Relaxed structures: WMoSe4

In a sheet of WMoSe4, every Mo atom was replaced by Nb or Re. Each began in the structure of WMoSe4, and the atoms and the in-plane lattice relaxed within its symmetry.

A sheet of WNbSe4, relaxed in r2SCAN (VASP):
6
Lattice="6.1227 0 0 0 3.3412 0 0 0 16.7722" pbc="T T F"
Se 0.775 0 6.547
Se 3.991 1.671 6.971
W 0.158 1.671 8.335
Nb 2.569 0 8.441
Se 4.926 0 9.787
Se 1.842 1.671 10.247

A sheet of WNbSe4, relaxed in PBEsol (Quantum ESPRESSO):
6
Lattice="6.0117 0 0 0 3.2002 0 0 0 16.7722" pbc="T T F"
Se 0.801 0 6.51
Se 3.944 1.6 6.89
W 0.143 1.6 8.344
Nb 2.542 0 8.439
Se 4.811 0 9.85
Se 1.761 1.6 10.295

A sheet of WReSe4, unstable to distortion according to a learned potential, relaxed in r2SCAN (VASP):
6
Lattice="5.8816 0 0 0 3.3033 0 0 0 16.7308" pbc="T T F"
Se 0.836 0 6.515
Se 3.773 1.652 6.983
W 0.192 1.652 8.302
Re 2.44 0 8.433
Se 4.687 0 9.757
Se 1.772 1.652 10.214

A sheet of WReSe4, unstable to distortion according to a learned potential, relaxed in PBEsol (Quantum ESPRESSO):
6
Lattice="5.8722 0 0 0 3.2065 0 0 0 16.7308" pbc="T T F"
Se 0.869 0 6.511
Se 3.795 1.603 6.966
W 0.171 1.603 8.308
Re 2.453 0 8.426
Se 4.643 0 9.774
Se 1.747 1.603 10.22
